Relaxed structures: CdZn2HgSeTe3

Biaxial strain was applied to CdZn2HgSeTe3 in the (001) plane. Positive strain is tensile. Indices refer to the conventional cell of the ordered crystal (Cm). The atoms and the rest of the lattice relaxed, so that the only stress is the imposed one.

CdZn2HgSeTe3 (Cm), relaxed in HSE06 (our DFT code):
{"group": "Cm", "cell": {"a": 8.823, "b": 8.79, "c": 6.291, "beta": 90.17}, "sites": [["Cd", "2a", 0.4912, 0.5, 0.0156], ["Hg", "2a", 0.4984, 0, 0.0006], ["Se", "2a", 0.2476, 0.5, 0.2679], ["Te", "2a", 0.2504, 0, 0.274], ["Te", "4b", 0.0031, 0.2468, 0.7296], ["Zn", "4b", 0.253, 0.2631, 0.4914]]}

CdZn2HgSeTe3 (Cm), relaxed in BEEF-vdW (VASP):
{"group": "Cm", "cell": {"a": 8.967, "b": 8.934, "c": 6.425, "beta": 90.16}, "sites": [["Cd", "2a", 0.4906, 0.5, 0.0213], ["Hg", "2a", 0.4899, 0, 0.9921], ["Se", "2a", 0.2453, 0.5, 0.2686], ["Te", "2a", 0.2499, 0, 0.2793], ["Te", "4b", 0.0057, 0.2433, 0.7275], ["Zn", "4b", 0.2565, 0.2655, 0.4918]]}

CdZn2HgSeTe3 (Cm), relaxed in r2SCAN+D3(BJ) (our DFT code):
{"group": "Cm", "cell": {"a": 8.732, "b": 8.699, "c": 6.259, "beta": 90.3}, "sites": [["Cd", "2a", 0.4895, 0.5, 0.0184], ["Hg", "2a", 0.496, 0, 0.9976], ["Se", "2a", 0.2461, 0.5, 0.2698], ["Te", "2a", 0.2504, 0, 0.2763], ["Te", "4b", 0.0046, 0.2452, 0.7277], ["Zn", "4b", 0.2543, 0.2636, 0.4913]]}

CdZn2HgSeTe3 (Cm), relaxed in LDA (CP2K):
{"group": "Cm", "cell": {"a": 8.662, "b": 8.626, "c": 6.189, "beta": 90.15}, "sites": [["Cd", "2a", 0.4903, 0.5, 0.0133], ["Hg", "2a", 0.003, 0.5, 0.0048], ["Se", "2a", 0.2484, 0.5, 0.2708], ["Te", "2a", 0.2494, 0, 0.2738], ["Te", "4b", 0.0023, 0.2474, 0.7272], ["Zn", "4b", 0.2522, 0.2616, 0.4914]]}

CdZn2HgSeTe3 (Cm), -1% biaxial strain in the (001) plane, relaxed in HSE06 (our DFT code):
{"group": "Cm", "cell": {"a": 8.735, "b": 8.703, "c": 6.366, "beta": 90.18}, "sites": [["Cd", "2a", 0.4909, 0.5, 0.0158], ["Hg", "2a", 0.498, 0, 0.0001], ["Se", "2a", 0.2472, 0.5, 0.2679], ["Te", "2a", 0.2505, 0, 0.2739], ["Te", "4b", 0.0034, 0.2465, 0.7297], ["Zn", "4b", 0.2533, 0.2633, 0.4915]]}

CdZn2HgSeTe3 (Cm), -1% biaxial strain in the (001) plane, relaxed in PBEsol (our DFT code):
{"group": "Cm", "cell": {"a": 8.631, "b": 8.6, "c": 6.305, "beta": 90.21}, "sites": [["Cd", "2a", 0.4907, 0.5, 0.017], ["Hg", "2a", 0.4976, 0, 0.9993], ["Se", "2a", 0.2464, 0.5, 0.2684], ["Te", "2a", 0.2502, 0, 0.276], ["Te", "4b", 0.0039, 0.2454, 0.7282], ["Zn", "4b", 0.2537, 0.2636, 0.4914]]}

CdZn2HgSeTe3 (Cm), -1% biaxial strain in the (001) plane, relaxed in r2SCAN (our DFT code):
{"group": "Cm", "cell": {"a": 8.699, "b": 8.665, "c": 6.37, "beta": 90.26}, "sites": [["Cd", "2a", 0.4896, 0.5, 0.018], ["Hg", "2a", 0.4953, 0, 0.9975], ["Se", "2a", 0.2462, 0.5, 0.2698], ["Te", "2a", 0.2503, 0, 0.2761], ["Te", "4b", 0.0047, 0.2451, 0.7278], ["Zn", "4b", 0.2546, 0.2639, 0.4914]]}

CdZn2HgSeTe3 (Cm), -1% biaxial strain in the (001) plane, relaxed in r2SCAN+D3(BJ) (our DFT code):
{"group": "Cm", "cell": {"a": 8.644, "b": 8.612, "c": 6.337, "beta": 90.33}, "sites": [["Cd", "2a", 0.489, 0.5, 0.019], ["Hg", "2a", 0.4949, 0, 0.9965], ["Se", "2a", 0.2453, 0.5, 0.2697], ["Te", "2a", 0.2505, 0, 0.2763], ["Te", "4b", 0.0052, 0.2445, 0.7279], ["Zn", "4b", 0.2549, 0.2639, 0.4914]]}

CdZn2HgSeTe3 (Cm), +1% biaxial strain in the (001) plane, relaxed in HSE06 (our DFT code):
{"group": "Cm", "cell": {"a": 8.911, "b": 8.878, "c": 6.215, "beta": 90.16}, "sites": [["Cd", "2a", 0.4915, 0.5, 0.0153], ["Hg", "2a", 0.4987, 0, 0.001], ["Se", "2a", 0.2479, 0.5, 0.2679], ["Te", "2a", 0.2503, 0, 0.2742], ["Te", "4b", 0.003, 0.2472, 0.7294], ["Zn", "4b", 0.2529, 0.263, 0.4913]]}

CdZn2HgSeTe3 (Cm), +1% biaxial strain in the (001) plane, relaxed in PBEsol (our DFT code):
{"group": "Cm", "cell": {"a": 8.805, "b": 8.774, "c": 6.149, "beta": 90.18}, "sites": [["Cd", "2a", 0.4913, 0.5, 0.0161], ["Hg", "2a", 0.4987, 0, 0.0009], ["Se", "2a", 0.2474, 0.5, 0.2685], ["Te", "2a", 0.2499, 0, 0.2763], ["Te", "4b", 0.0032, 0.2464, 0.7278], ["Zn", "4b", 0.2531, 0.2632, 0.4913]]}

CdZn2HgSeTe3 (Cm), +1% biaxial strain in the (001) plane, relaxed in r2SCAN (our DFT code):
{"group": "Cm", "cell": {"a": 8.875, "b": 8.84, "c": 6.215, "beta": 90.23}, "sites": [["Cd", "2a", 0.4905, 0.5, 0.0174], ["Hg", "2a", 0.4966, 0, 0.9986], ["Se", "2a", 0.2472, 0.5, 0.2698], ["Te", "2a", 0.2502, 0, 0.2763], ["Te", "4b", 0.004, 0.2459, 0.7276], ["Zn", "4b", 0.2538, 0.2635, 0.4913]]}

CdZn2HgSeTe3 (Cm), +1% biaxial strain in the (001) plane, relaxed in r2SCAN+D3(BJ) (our DFT code):
{"group": "Cm", "cell": {"a": 8.819, "b": 8.786, "c": 6.179, "beta": 90.28}, "sites": [["Cd", "2a", 0.49, 0.5, 0.0179], ["Hg", "2a", 0.4967, 0, 0.9984], ["Se", "2a", 0.2467, 0.5, 0.2698], ["Te", "2a", 0.2502, 0, 0.2765], ["Te", "4b", 0.0042, 0.2457, 0.7275], ["Zn", "4b", 0.2539, 0.2633, 0.4912]]}

CdZn2HgSeTe3 (Cm), +2% biaxial strain in the (001) plane, relaxed in HSE06 (our DFT code):
{"group": "Cm", "cell": {"a": 9.0, "b": 8.966, "c": 6.138, "beta": 90.15}, "sites": [["Cd", "2a", 0.4918, 0.5, 0.0152], ["Hg", "2a", 0.4988, 0, 0.0013], ["Se", "2a", 0.2482, 0.5, 0.2679], ["Te", "2a", 0.2502, 0, 0.2745], ["Te", "4b", 0.0028, 0.2474, 0.7293], ["Zn", "4b", 0.2527, 0.263, 0.4913]]}

CdZn2HgSeTe3 (Cm), +2% biaxial strain in the (001) plane, relaxed in PBEsol (our DFT code):
{"group": "Cm", "cell": {"a": 8.892, "b": 8.861, "c": 6.069, "beta": 90.17}, "sites": [["Cd", "2a", 0.4917, 0.5, 0.0158], ["Hg", "2a", 0.499, 0, 0.0015], ["Se", "2a", 0.2478, 0.5, 0.2684], ["Te", "2a", 0.2498, 0, 0.2766], ["Te", "4b", 0.003, 0.2467, 0.7276], ["Zn", "4b", 0.2529, 0.263, 0.4912]]}

CdZn2HgSeTe3 (Cm), +2% biaxial strain in the (001) plane, relaxed in r2SCAN (our DFT code):
{"group": "Cm", "cell": {"a": 8.963, "b": 8.928, "c": 6.136, "beta": 90.21}, "sites": [["Cd", "2a", 0.4909, 0.5, 0.0172], ["Hg", "2a", 0.497, 0, 0.9991], ["Se", "2a", 0.2476, 0.5, 0.2698], ["Te", "2a", 0.2501, 0, 0.2766], ["Te", "4b", 0.0037, 0.2463, 0.7274], ["Zn", "4b", 0.2536, 0.2634, 0.4913]]}

CdZn2HgSeTe3 (Cm), +2% biaxial strain in the (001) plane, relaxed in BEEF-vdW (VASP):
{"group": "Cm", "cell": {"a": 9.147, "b": 9.113, "c": 6.271, "beta": 90.12}, "sites": [["Cd", "2a", 0.4916, 0.5, 0.0194], ["Hg", "2a", 0.491, 0, 0.9946], ["Se", "2a", 0.2469, 0.5, 0.2683], ["Te", "2a", 0.249, 0, 0.2801], ["Te", "4b", 0.0049, 0.2447, 0.7271], ["Zn", "4b", 0.2558, 0.2652, 0.4917]]}

CdZn2HgSeTe3 (Cm), +2% biaxial strain in the (001) plane, relaxed in r2SCAN+D3(BJ) (our DFT code):
{"group": "Cm", "cell": {"a": 8.906, "b": 8.873, "c": 6.098, "beta": 90.26}, "sites": [["Cd", "2a", 0.4904, 0.5, 0.0175], ["Hg", "2a", 0.4972, 0, 0.9991], ["Se", "2a", 0.2472, 0.5, 0.2698], ["Te", "2a", 0.2501, 0, 0.2768], ["Te", "4b", 0.0039, 0.2461, 0.7273], ["Zn", "4b", 0.2536, 0.2632, 0.4912]]}

CdZn2HgSeTe3 (Cm), +2% biaxial strain in the (001) plane, relaxed in LDA (CP2K):
{"group": "Cm", "cell": {"a": 8.835, "b": 8.799, "c": 6.029, "beta": 90.13}, "sites": [["Cd", "2a", 0.4909, 0.5, 0.0131], ["Hg", "2a", 0.0033, 0.5, 0.0057], ["Se", "2a", 0.2488, 0.5, 0.2708], ["Te", "2a", 0.2493, 0, 0.2744], ["Te", "4b", 0.0019, 0.2479, 0.7268], ["Zn", "4b", 0.2519, 0.2614, 0.4912]]}

CdZn2HgSeTe3 (Cm), +2% biaxial strain in the (001) plane, other dimensions held, relaxed in HSE06 (our DFT code):
{"group": "Cm", "cell": {"a": 9.0, "b": 8.966, "c": 6.291, "beta": 90.17}, "sites": [["Cd", "2a", 0.4918, 0.5, 0.0153], ["Hg", "2a", 0.4974, 0, 0.0002], ["Se", "2a", 0.2483, 0.5, 0.2679], ["Te", "2a", 0.2505, 0, 0.2738], ["Te", "4b", 0.003, 0.2472, 0.7299], ["Zn", "4b", 0.253, 0.2633, 0.4915]]}

CdZn2HgSeTe3 (Cm), +2% biaxial strain in the (001) plane, other dimensions held, relaxed in PBEsol (our DFT code):
{"group": "Cm", "cell": {"a": 8.892, "b": 8.861, "c": 6.228, "beta": 90.2}, "sites": [["Cd", "2a", 0.4917, 0.5, 0.0148], ["Hg", "2a", 0.4988, 0, 0.0017], ["Se", "2a", 0.2483, 0.5, 0.2688], ["Te", "2a", 0.2499, 0, 0.2753], ["Te", "4b", 0.0029, 0.2469, 0.7282], ["Zn", "4b", 0.2528, 0.2629, 0.4915]]}

CdZn2HgSeTe3 (Cm), +2% biaxial strain in the (001) plane, other dimensions held, relaxed in r2SCAN (our DFT code):
{"group": "Cm", "cell": {"a": 8.963, "b": 8.928, "c": 6.293, "beta": 90.24}, "sites": [["Cd", "2a", 0.4909, 0.5, 0.017], ["Hg", "2a", 0.4954, 0, 0.9982], ["Se", "2a", 0.248, 0.5, 0.2699], ["Te", "2a", 0.2502, 0, 0.2761], ["Te", "4b", 0.0039, 0.2462, 0.7279], ["Zn", "4b", 0.2539, 0.2638, 0.4915]]}

CdZn2HgSeTe3 (Cm), +2% biaxial strain in the (001) plane, other dimensions held, relaxed in r2SCAN+D3(BJ) (our DFT code):
{"group": "Cm", "cell": {"a": 8.906, "b": 8.873, "c": 6.259, "beta": 90.32}, "sites": [["Cd", "2a", 0.4904, 0.5, 0.017], ["Hg", "2a", 0.4961, 0, 0.9986], ["Se", "2a", 0.2476, 0.5, 0.2699], ["Te", "2a", 0.2502, 0, 0.276], ["Te", "4b", 0.004, 0.2461, 0.7278], ["Zn", "4b", 0.2538, 0.2635, 0.4914]]}
